Relaxed structures: MgCdSn2O6

Hydrostatic pressure was applied to MgCdSn2O6. The atoms and the lattice relaxed at each pressure.

MgCdSn2O6 (R3), at 3 GPa, relaxed in PBE (VASP):
{"group": "R3", "cell": {"a": 5.427, "c": 14.474}, "sites": [["Cd", "3a", 0, 0, 0.371], ["Mg", "3a", 0, 0, 0.6429], ["O", "9b", 0.0042, 0.3137, 0.2437], ["O", "9b", 0.0267, 0.6246, 0.4168], ["Sn", "3a", 0, 0, 0.1528], ["Sn", "3a", 0, 0, 0.8516]]}

MgCdSn2O6 (R3), at 6 GPa, relaxed in PBE (VASP):
{"group": "R3", "cell": {"a": 5.401, "c": 14.314}, "sites": [["Cd", "3a", 0, 0, 0.3719], ["Mg", "3a", 0, 0, 0.643], ["O", "9b", 0.0055, 0.3145, 0.244], ["O", "9b", 0.027, 0.6241, 0.4161], ["Sn", "3a", 0, 0, 0.1525], ["Sn", "3a", 0, 0, 0.8523]]}

MgCdSn2O6 (R3), at 9 GPa, relaxed in PBE (VASP):
{"group": "R3", "cell": {"a": 5.379, "c": 14.165}, "sites": [["Cd", "3a", 0, 0, 0.6272], ["Mg", "3a", 0, 0, 0.357], ["O", "9b", 0.0249, 0.3515, 0.4225], ["O", "9b", 0.0703, 0.7097, 0.9178], ["Sn", "3a", 0, 0, 0.1471], ["Sn", "3a", 0, 0, 0.8479]]}
